Relaxed structures: Ca3N2

In Ca3N2, every Ca atom was replaced by Mg or Sr. Each began in the structure of Ca3N2, and the atoms and the lattice relaxed within its symmetry.

Ca3N2 (P-3m1), relaxed in r2SCAN (VASP):
{"group": "P-3m1", "cell": {"a": 3.896, "c": 6.56}, "sites": [["Ca", "1a", 0, 0, 0], ["Ca", "2d", "1/3", "2/3", 0.3397], ["N", "2d", "1/3", "2/3", 0.7625]]}

Ca3N2 (P-3m1), relaxed in LDA (GPAW):
{"group": "P-3m1", "cell": {"a": 3.824, "c": 6.399}, "sites": [["Ca", "1a", 0, 0, 0], ["Ca", "2d", "1/3", "2/3", 0.3403], ["N", "2d", "1/3", "2/3", 0.7641]]}

Ca3N2 (P-3m1), relaxed in mBEEF (VASP):
{"group": "P-3m1", "cell": {"a": 3.887, "c": 6.77}, "sites": [["Ca", "1a", 0, 0, 0], ["Ca", "2d", "1/3", "2/3", 0.3386], ["N", "2d", "1/3", "2/3", 0.7643]]}

Ca3N2 (P-3m1), relaxed in revTPSS (VASP):
{"group": "P-3m1", "cell": {"a": 3.895, "c": 6.694}, "sites": [["Ca", "1a", 0, 0, 0], ["Ca", "2d", "1/3", "2/3", 0.3385], ["N", "2d", "1/3", "2/3", 0.7655]]}

Mg3N2 (P-3m1), relaxed in mBEEF (VASP):
{"group": "P-3m1", "cell": {"a": 3.405, "c": 5.628}, "sites": [["Mg", "1a", 0, 0, 0], ["Mg", "2d", "1/3", "2/3", 0.3423], ["N", "2d", "1/3", "2/3", 0.7552]]}

Mg3N2 (P-3m1), relaxed in revTPSS (VASP):
{"group": "P-3m1", "cell": {"a": 3.434, "c": 5.706}, "sites": [["Mg", "1a", 0, 0, 0], ["Mg", "2d", "1/3", "2/3", 0.3417], ["N", "2d", "1/3", "2/3", 0.757]]}

Mg3N2 (P-3m1), relaxed in LC-ωPBE (VASP):
{"group": "P-3m1", "cell": {"a": 3.4, "c": 5.577}, "sites": [["Mg", "1a", 0, 0, 0], ["Mg", "2d", "1/3", "2/3", 0.3427], ["N", "2d", "1/3", "2/3", 0.7549]]}

Sr3N2 (P-3m1), relaxed in r2SCAN (VASP):
{"group": "P-3m1", "cell": {"a": 3.898, "c": 9.615}, "sites": [["N", "2d", "1/3", "2/3", 0.8234], ["Sr", "1a", 0, 0, 0], ["Sr", "2d", "1/3", "2/3", 0.2887]]}

Sr3N2 (P-3m1), relaxed in LDA (GPAW):
{"group": "P-3m1", "cell": {"a": 3.78, "c": 9.49}, "sites": [["N", "2d", "1/3", "2/3", 0.8244], ["Sr", "1a", 0, 0, 0], ["Sr", "2d", "1/3", "2/3", 0.292]]}

Sr3N2 (P-3m1), relaxed in mBEEF (VASP):
{"group": "P-3m1", "cell": {"a": 3.896, "c": 9.94}, "sites": [["N", "2d", "1/3", "2/3", 0.828], ["Sr", "1a", 0, 0, 0], ["Sr", "2d", "1/3", "2/3", 0.2807]]}

Sr3N2 (P-3m1), relaxed in revTPSS (VASP):
{"group": "P-3m1", "cell": {"a": 3.898, "c": 9.532}, "sites": [["N", "2d", "1/3", "2/3", 0.8213], ["Sr", "1a", 0, 0, 0], ["Sr", "2d", "1/3", "2/3", 0.2934]]}
